Relaxed structures: Ca2Zn2SiGe

Films of Ca2Zn2SiGe with (11-20) faces were cut to different thicknesses. Each has the bulk's composition, and bare surfaces. The in-plane lattice was held at the bulk's, and all atoms relaxed.

Ca2Zn2SiGe (P-6m2), relaxed in r2SCAN+D3(BJ):
{"group": "P-6m2", "cell": {"a": 4.208, "c": 8.148}, "sites": [["Ca", "2g", 0, 0, 0.249], ["Ge", "1d", "1/3", "2/3", 0.5], ["Si", "1e", "2/3", "1/3", 0], ["Zn", "1c", "1/3", "2/3", 0], ["Zn", "1f", "2/3", "1/3", 0.5]]}

The (11-20) surface of Ca2Zn2SiGe (P-6m2), 4.2 Å film, relaxed in r2SCAN:
12
Lattice="8.2691 0 0 0 7.3215 0 0 0 15.1073" pbc="T T F"
Ge 4.135 1.392 6.506
Zn 0 0.979 6.592
Ca 2.062 3.662 6.634
Ca 6.208 3.662 6.634
Si 0 5.946 6.572
Zn 4.135 6.324 6.564
Ca 2.062 0.001 8.473
Ca 6.208 0.001 8.473
Si 0 2.285 8.536
Zn 4.135 2.663 8.543
Zn 0 4.64 8.515
Ge 4.135 5.053 8.601

The (11-20) surface of Ca2Zn2SiGe (P-6m2), 4.2 Å film, relaxed in PBEsol:
12
Lattice="8.0595 0 0 0 7.2997 0 0 0 15.1073" pbc="T T F"
Zn 0 1.005 6.55
Ge 4.03 1.374 6.499
Zn 4.03 6.272 6.529
Ca 2.008 3.654 6.632
Ca 6.051 3.654 6.632
Si 0 5.94 6.575
Ca 2.008 0.004 8.476
Ca 6.051 0.004 8.476
Si 0 2.29 8.532
Zn 4.03 2.622 8.578
Zn 0 4.655 8.558
Ge 4.03 5.023 8.608

The (11-20) surface of Ca2Zn2SiGe (P-6m2), 4.2 Å film, relaxed in r2SCAN+D3(BJ):
12
Lattice="8.1496 0 0 0 7.2888 0 0 0 15.1073" pbc="T T F"
Ge 4.075 1.378 6.497
Zn 0 0.989 6.585
Ca 2.033 3.646 6.618
Ca 6.117 3.646 6.618
Si 0 5.926 6.562
Zn 4.075 6.281 6.555
Ca 2.033 0.002 8.49
Ca 6.117 0.002 8.49
Si 0 2.282 8.545
Zn 0 4.634 8.523
Zn 4.075 2.636 8.552
Ge 4.075 5.022 8.61

The (11-20) surface of Ca2Zn2SiGe (P-6m2), 6.3 Å film, relaxed in r2SCAN:
18
Lattice="8.2691 0 0 0 7.3215 0 0 0 17.2145" pbc="T T F"
Ge 4.135 1.492 6.272
Si 0 5.869 6.354
Zn 4.135 6.43 6.502
Ca 2.071 3.692 6.573
Ca 6.198 3.692 6.573
Zn 0 0.849 6.728
Zn 4.135 2.295 8.607
Si 0 2.478 8.607
Ge 4.135 4.84 8.607
Zn 0 4.997 8.607
Ca 2.12 7.28 8.607
Ca 6.149 7.28 8.607
Zn 0 0.849 10.486
Ca 2.071 3.692 10.642
Ca 6.198 3.692 10.642
Zn 4.135 6.43 10.713
Ge 4.135 1.492 10.942
Si 0 5.869 10.861

The (11-20) surface of Ca2Zn2SiGe (P-6m2), 6.3 Å film, relaxed in PBEsol:
18
Lattice="8.0595 0 0 0 7.2997 0 0 0 17.2145" pbc="T T F"
Ge 4.03 1.445 6.262
Si 0 5.907 6.376
Ca 1.985 3.66 6.539
Ca 6.075 3.66 6.539
Zn 4.03 6.36 6.538
Zn 0 0.962 6.605
Zn 4.03 2.267 8.607
Si 0 2.443 8.607
Ge 4.03 4.809 8.607
Zn 0 4.956 8.607
Ca 1.996 7.267 8.607
Ca 6.064 7.267 8.607
Zn 0 0.962 10.61
Ca 1.985 3.66 10.675
Ca 6.075 3.66 10.675
Zn 4.03 6.36 10.676
Si 0 5.907 10.838
Ge 4.03 1.445 10.952

The (11-20) surface of Ca2Zn2SiGe (P-6m2), 6.3 Å film, relaxed in r2SCAN+D3(BJ):
18
Lattice="8.1496 0 0 0 7.2888 0 0 0 17.2145" pbc="T T F"
Ge 4.075 1.462 6.274
Si 0 5.864 6.358
Zn 4.075 6.371 6.504
Ca 2.037 3.671 6.55
Ca 6.113 3.671 6.55
Zn 0 0.884 6.697
Zn 4.075 2.288 8.607
Si 0 2.464 8.607
Ge 4.075 4.819 8.607
Zn 0 4.969 8.607
Ca 2.075 7.252 8.607
Ca 6.075 7.252 8.607
Zn 0 0.884 10.518
Ca 2.037 3.671 10.664
Ca 6.113 3.671 10.664
Zn 4.075 6.371 10.711
Ge 4.075 1.462 10.94
Si 0 5.864 10.856

The (11-20) surface of Ca2Zn2SiGe (P-6m2), 8.4 Å film, relaxed in r2SCAN:
24
Lattice="8.2691 0 0 0 7.3215 0 0 0 19.3218" pbc="T T F"
Ge 4.135 1.46 6.353
Si 0 5.9 6.488
Ca 2.05 3.672 6.587
Ca 6.219 3.672 6.587
Zn 4.135 6.445 6.626
Zn 0 0.891 6.706
Si 0 2.451 8.543
Ge 4.135 4.871 8.525
Zn 4.135 2.388 8.601
Zn 0 4.895 8.652
Ca 2.068 7.303 8.662
Ca 6.201 7.303 8.662
Zn 0 1.234 10.67
Ca 2.068 3.642 10.66
Ca 6.201 3.642 10.66
Zn 4.135 6.049 10.72
Ge 4.135 1.21 10.797
Si 0 6.112 10.779
Zn 0 4.552 12.616
Ca 2.05 0.011 12.734
Ca 6.219 0.011 12.734
Zn 4.135 2.784 12.696
Si 0 2.239 12.834
Ge 4.135 5.121 12.969

The (11-20) surface of Ca2Zn2SiGe (P-6m2), 8.4 Å film, relaxed in PBEsol:
24
Lattice="8.0595 0 0 0 7.2997 0 0 0 19.3218" pbc="T T F"
Ge 4.03 1.438 6.35
Si 0 5.898 6.493
Ca 1.996 3.663 6.596
Ca 6.063 3.663 6.596
Zn 4.03 6.387 6.601
Zn 0 0.923 6.68
Ge 4.03 4.847 8.535
Zn 4.03 2.374 8.605
Si 0 2.453 8.55
Zn 0 4.887 8.659
Ca 2.014 7.282 8.655
Ca 6.046 7.282 8.655
Zn 0 1.237 10.663
Ca 2.014 3.632 10.667
Ca 6.046 3.632 10.667
Zn 4.03 6.024 10.717
Ge 4.03 1.197 10.787
Si 0 6.103 10.772
Zn 0 4.573 12.642
Ca 1.996 0.013 12.726
Ca 6.063 0.013 12.726
Zn 4.03 2.737 12.72
Si 0 2.249 12.829
Ge 4.03 5.087 12.972

The (11-20) surface of Ca2Zn2SiGe (P-6m2), 8.4 Å film, relaxed in r2SCAN+D3(BJ):
24
Lattice="8.1496 0 0 0 7.2888 0 0 0 19.3218" pbc="T T F"
Ge 4.075 1.443 6.353
Si 0 5.883 6.487
Ca 2.02 3.655 6.582
Ca 6.129 3.655 6.582
Zn 4.075 6.398 6.62
Zn 0 0.904 6.696
Si 0 2.443 8.549
Ge 4.075 4.845 8.533
Zn 4.075 2.375 8.602
Zn 0 4.876 8.651
Ca 2.038 7.271 8.661
Ca 6.112 7.271 8.661
Zn 0 1.232 10.671
Ca 2.038 3.627 10.661
Ca 6.112 3.627 10.661
Zn 4.075 6.019 10.72
Ge 4.075 1.201 10.789
Si 0 6.087 10.772
Zn 0 4.549 12.625
Ca 2.02 0.011 12.74
Ca 6.129 0.011 12.74
Zn 4.075 2.754 12.702
Si 0 2.239 12.835
Ge 4.075 5.088 12.969
